LuNaH2F2 (R3m)

This crystal was built from LuAgH2F2 (R3m; itself made from CaF2 by substitution) by replacing Ag by Na.

How was it computed?
VASP relaxed the cell in PBE+D3(BJ), with PBE PAW potentials (H, F, Na_pv, Lu_3), a 520 eV cutoff, Gaussian smearing of 0.02 eV. That geometry also served for the hybrid PBE0@PBE (GPAW).

Computing times, on virtual CPUs of a shared server
Method | k-points | One run
PBE+D3(BJ) (VASP) | 8×8×8 | not given
PBE0@PBE (GPAW) | 4×4×4 | 5.3 min on 2 CPUs
One run is the wall time to compute the 6-atom cell from scratch, at fixed geometry with those k-points, plus any analysis of its bands, orbitals and charges, which differs between methods.

The cell's proportions changed by 34% as it relaxed. PBE+D3(BJ) (VASP): With the Lu_3 pseudopotential, Lu's bonds to O and F come out up to about 1% shorter than in all-electron runs with the same functional, and volumes up to 4% smaller.

Where are the atoms?
The crystal is trigonal (R3m). Its primitive cell in extended XYZ format, in Å:
6
Lattice="1.8738 3.2455 0 -1.8738 3.2455 0 0 -2.1637 6.3254" pbc="T T T"
H 0 4.327 4.224
H 0 2.164 0.473
F 0 2.164 5.831
F 0 0 2.088
Na 0 2.164 3.19
Lu 0 0 0.007

Na has 4 F at 2.43 to 2.64 and 4 H at 2.40 to 2.72 Å; Lu has 4 F at 2.08 to 2.22 and 4 H at 2.11 to 2.21 Å.

What does the calculation predict?
Property | PBE+D3(BJ) | PBE0@PBE
Band gap (eV) | 4.23 | 6.39
Formation energy (eV/atom) | −2.034 | n/a
Volume per atom (Å³) | 12.82 | n/a

In PBE+D3(BJ) the gap is direct; the conduction edge is mainly Lu d.